Relaxed structures: In3AlN2Sb2

A uniaxial stress strained In3AlN2Sb2 along [010]. Positive strain is tensile. Indices refer to the conventional cell of the ordered crystal (Pmm2). The atoms and the rest of the lattice relaxed, so that the only stress is the imposed one.

In3AlN2Sb2 (Pmm2), -0.8% uniaxial strain along [010], relaxed in PBEsol (VASP):
{"group": "Pmm2", "cell": {"a": 3.299, "b": 4.255, "c": 12.471}, "sites": [["Al", "1a", 0, 0, 0.0389], ["In", "1a", 0, 0, 0.5322], ["In", "1d", 0.5, 0.5, 0.1798], ["In", "1d", 0.5, 0.5, 0.7038], ["N", "1c", 0.5, 0, 0.1132], ["N", "1c", 0.5, 0, 0.6415], ["Sb", "1b", 0, 0.5, 0.3845], ["Sb", "1b", 0, 0.5, 0.9061]]}

In3AlN2Sb2 (Pmm2), -1.6% uniaxial strain along [010], relaxed in PBEsol (VASP):
{"group": "Pmm2", "cell": {"a": 3.298, "b": 4.22, "c": 12.558}, "sites": [["Al", "1a", 0, 0, 0.0385], ["In", "1a", 0, 0, 0.5328], ["In", "1d", 0.5, 0.5, 0.1802], ["In", "1d", 0.5, 0.5, 0.705], ["N", "1c", 0.5, 0, 0.1123], ["N", "1c", 0.5, 0, 0.6414], ["Sb", "1b", 0, 0.5, 0.3842], ["Sb", "1b", 0, 0.5, 0.9055]]}

In3AlN2Sb2 (Pmm2), -2.4% uniaxial strain along [010], relaxed in PBEsol (VASP):
{"group": "Pmm2", "cell": {"a": 3.298, "b": 4.186, "c": 12.645}, "sites": [["Al", "1a", 0, 0, 0.038], ["In", "1a", 0, 0, 0.5335], ["In", "1d", 0.5, 0.5, 0.1806], ["In", "1d", 0.5, 0.5, 0.7063], ["N", "1c", 0.5, 0, 0.1113], ["N", "1c", 0.5, 0, 0.6415], ["Sb", "1b", 0, 0.5, 0.384], ["Sb", "1b", 0, 0.5, 0.9049]]}

In3AlN2Sb2 (Pmm2), -2.4% uniaxial strain along [010], other dimensions held, relaxed in PBEsol (VASP):
{"group": "Pmm2", "cell": {"a": 3.299, "b": 4.186, "c": 12.393}, "sites": [["Al", "1a", 0, 0, 0.0389], ["In", "1a", 0, 0, 0.5322], ["In", "1d", 0.5, 0.5, 0.1807], ["In", "1d", 0.5, 0.5, 0.7051], ["N", "1c", 0.5, 0, 0.1132], ["N", "1c", 0.5, 0, 0.6414], ["Sb", "1b", 0, 0.5, 0.3833], ["Sb", "1b", 0, 0.5, 0.9052]]}
